Relaxed structures: Li2ZrTeO6

The amount of Pb in Li2ZrTeO6 was varied, by putting it in place of one Li atom (site 2 of 2) in cells of 40 and 20 atoms. In each cell the atoms and the lattice relaxed.

Li2ZrTeO6 (R3), relaxed in LAK (VASP):
{"group": "R3", "cell": {"a": 5.193, "c": 13.974}, "sites": [["Li", "3a", 0, 0, 0.2136], ["Li", "3a", 0, 0, 0.7264], ["O", "9b", 0.0209, 0.7156, 0.5886], ["O", "9b", 0.0423, 0.3397, 0.0966], ["Te", "3a", 0, 0, 0.5036], ["Zr", "3a", 0, 0, 0.9989]]}

Pb substituting for Li (site 2 of 2) in Li2ZrTeO6 (R3), 12.5% Pb, relaxed in PBE (VASP):
{"group": "R3", "cell": {"a": 10.768, "c": 14.039}, "sites": [["Li", "3a", 0, 0, 0.7329], ["Li", "9b", 0.1606, 0.3374, 0.0581], ["Li", "9b", 0.1613, 0.3346, 0.5552], ["O", "9b", 0.0026, 0.82, 0.759], ["O", "9b", 0.0203, 0.8574, 0.4165], ["O", "9b", 0.0238, 0.168, 0.9222], ["O", "9b", 0.025, 0.6785, 0.9194], ["O", "9b", 0.0313, 0.3629, 0.4284], ["O", "9b", 0.121, 0.4401, 0.9267], ["O", "9b", 0.1542, 0.0145, 0.583], ["O", "9b", 0.1745, 0.1425, 0.0981], ["Pb", "3a", 0, 0, 0.2495], ["Te", "3a", 0, 0, 0.4979], ["Te", "9b", 0.0119, 0.505, 0.5033], ["Zr", "3a", 0, 0, 0.0039], ["Zr", "9b", 0.1702, 0.8239, 0.3328]]}

Pb substituting for Li (site 2 of 2) in Li2ZrTeO6 (R3), 12.5% Pb, relaxed in LAK (VASP):
{"group": "R3", "cell": {"a": 10.731, "c": 13.993}, "sites": [["Li", "3a", 0, 0, 0.7208], ["Li", "9b", 0.1598, 0.3379, 0.0585], ["Li", "9b", 0.1602, 0.3345, 0.5558], ["O", "9b", 0.0088, 0.8236, 0.7585], ["O", "9b", 0.0193, 0.8519, 0.4135], ["O", "9b", 0.0261, 0.6812, 0.9154], ["O", "9b", 0.0265, 0.1695, 0.9222], ["O", "9b", 0.0329, 0.363, 0.4322], ["O", "9b", 0.122, 0.4377, 0.9267], ["O", "9b", 0.1533, 0.0116, 0.5868], ["O", "9b", 0.1775, 0.1384, 0.099], ["Pb", "3a", 0, 0, 0.2522], ["Te", "3a", 0, 0, 0.4989], ["Te", "9b", 0.0124, 0.5041, 0.5036], ["Zr", "3a", 0, 0, 0.0033], ["Zr", "9b", 0.1688, 0.8222, 0.3335]]}

Pb substituting for Li (site 2 of 2) in Li2ZrTeO6 (R3), 25% Pb, spin-polarized, relaxed in PBE (VASP):
20
Lattice="-2.7448 -4.7541 0 2.7448 -4.7541 0 -2.7448 -1.5847 9.3898" pbc="T T T"
O 0.294 -7.857 1.047
O -1.461 -5.834 1.047
O 1.168 -5.326 1.047
Pb 0 -3.169 1.241
Te 0 -6.339 2.434
O -1.08 -7.741 3.476
O -0.674 -4.703 3.476
O -0.991 -1.819 3.476
Li -2.745 -4.754 3.857
Zr -2.745 -7.924 4.771
O -1.6 -9.366 5.83
O -2.068 -6.211 5.83
O -1.821 -3.44 5.83
Li 0 -6.339 6.01
Te -2.745 -4.754 6.969
O -3.713 -6.037 8.095
O -1.15 -4.951 8.095
O -3.372 -3.275 8.095
Li -2.745 -7.924 8.787
Zr 0 -6.339 9.238

Pb substituting for Li (site 2 of 2) in Li2ZrTeO6 (R3), 25% Pb, spin-polarized, relaxed in LAK (VASP):
20
Lattice="-2.739 -4.744 0 2.739 -4.744 0 -2.739 -1.5813 9.3297" pbc="T T T"
O 0.276 -7.82 1.051
O -1.432 -5.817 1.051
O 1.156 -5.339 1.051
Pb 0 -3.163 1.283
Te 0 -6.325 2.416
O -1.101 -7.758 3.418
O -0.69 -4.656 3.418
O -0.948 -1.819 3.418
Li -2.739 -4.744 3.777
Zr -2.739 -7.907 4.76
O -1.583 -9.354 5.807
O -2.064 -6.182 5.807
O -1.831 -3.441 5.807
Li 0 -6.325 6.015
Te -2.739 -4.744 6.927
O -3.702 -6.011 8.033
O -1.16 -4.945 8.033
O -3.354 -3.277 8.033
Li -2.739 -7.907 8.721
Zr 0 -6.325 9.191
